Relaxed structures: Rb2MnBr4

Superlattices of Rb2MnBr4 and Rb2MnCl4 were built with (110) interfaces. Each has n planes of Br and then n of Cl, and n was varied. Each stands free: its atoms and lattice relaxed, so the two kinds of layer share one in-plane lattice. The two pure crystals are given unstrained, in the same structure.

Rb2MnBr2Cl2 (I4/mmm), 1 + 1 superlattice, spin-polarized, not the ground state, relaxed in r2SCAN (our DFT code):
{"group": "I4/mmm", "cell": {"a": 5.075, "c": 16.988}, "sites": [["Br", "4e", 0, 0, 0.1584], ["Cl", "4c", 0, 0.5, 0], ["Mn", "2a", 0, 0, 0], ["Rb", "4e", 0, 0, 0.3626]]}

Rb2MnBr2Cl2 (I4/mmm), 1 + 1 superlattice, spin-polarized, not the ground state, relaxed in LDA (SIESTA):
{"group": "I4/mmm", "cell": {"a": 4.909, "c": 16.344}, "sites": [["Br", "4e", 0, 0, 0.1603], ["Cl", "4c", 0, 0.5, 0], ["Mn", "2a", 0, 0, 0], ["Rb", "4e", 0, 0, 0.3636]]}

Rb2MnBr2Cl2 (Cmm2), 2 + 2 superlattice, spin-polarized, not the ground state, relaxed in r2SCAN (our DFT code):
{"group": "Cmm2", "cell": {"a": 7.348, "b": 16.593, "c": 7.386}, "sites": [["Br", "4d", 0.249, 0, 0.749], ["Br", "4e", 0, 0.1613, 0.0099], ["Cl", "4d", 0.2466, 0, 0.2508], ["Cl", "4e", 0, 0.3482, 0.4829], ["Mn", "2a", 0, 0, 0.0128], ["Mn", "2b", 0, 0.5, 0.4855], ["Rb", "4e", 0, 0.1448, 0.4954], ["Rb", "4e", 0, 0.3636, 0.0128]]}

Rb2MnCl4 (I4/mmm), spin-polarized, not the ground state, relaxed in r2SCAN (our DFT code):
{"group": "I4/mmm", "cell": {"a": 5.045, "c": 16.212}, "sites": [["Cl", "4c", 0, 0.5, 0], ["Cl", "4e", 0, 0, 0.156], ["Mn", "2a", 0, 0, 0], ["Rb", "4e", 0, 0, 0.3583]]}

Rb2MnCl4 (I4/mmm), spin-polarized, not the ground state, relaxed in LDA (SIESTA):
{"group": "I4/mmm", "cell": {"a": 4.878, "c": 15.681}, "sites": [["Cl", "4c", 0, 0.5, 0], ["Cl", "4e", 0, 0, 0.1573], ["Mn", "2a", 0, 0, 0], ["Rb", "4e", 0, 0, 0.3586]]}
